Relaxed structures: CdZnSn2O6

A uniaxial stress strained CdZnSn2O6 along [0001]. Positive strain is tensile. The atoms and the rest of the lattice relaxed, so that the only stress is the imposed one.

CdZnSn2O6 (R3), +0.75% uniaxial strain along [0001], relaxed in PBEsol (GPAW):
{"group": "R3", "cell": {"a": 5.39, "c": 14.482}, "sites": [["Cd", "3a", 0, 0, 0.3694], ["O", "9b", 0.0244, 0.3564, 0.9115], ["O", "9b", 0.0254, 0.6289, 0.419], ["Sn", "3a", 0, 0, 0.1533], ["Sn", "3a", 0, 0, 0.8494], ["Zn", "3a", 0, 0, 0.6366]]}

CdZnSn2O6 (R3), +1.5% uniaxial strain along [0001], relaxed in PBEsol (GPAW):
{"group": "R3", "cell": {"a": 5.381, "c": 14.59}, "sites": [["Cd", "3a", 0, 0, 0.6314], ["O", "9b", 0.0015, 0.3105, 0.7553], ["O", "9b", 0.0629, 0.7043, 0.914], ["Sn", "3a", 0, 0, 0.151], ["Sn", "3a", 0, 0, 0.8465], ["Zn", "3a", 0, 0, 0.3632]]}

CdZnSn2O6 (R3), +2.25% uniaxial strain along [0001], relaxed in PBEsol (GPAW):
{"group": "R3", "cell": {"a": 5.373, "c": 14.698}, "sites": [["Cd", "3a", 0, 0, 0.3679], ["O", "9b", 0.0243, 0.356, 0.9113], ["O", "9b", 0.025, 0.6292, 0.4196], ["Sn", "3a", 0, 0, 0.1538], ["Sn", "3a", 0, 0, 0.8487], ["Zn", "3a", 0, 0, 0.6369]]}

CdZnSn2O6 (R3), +2.25% uniaxial strain along [0001], other dimensions held, relaxed in PBEsol (GPAW):
{"group": "R3", "cell": {"a": 5.399, "c": 14.698}, "sites": [["Cd", "3a", 0, 0, 0.6317], ["O", "9b", 0.0022, 0.3109, 0.7554], ["O", "9b", 0.0621, 0.704, 0.9134], ["Sn", "3a", 0, 0, 0.1515], ["Sn", "3a", 0, 0, 0.8461], ["Zn", "3a", 0, 0, 0.364]]}
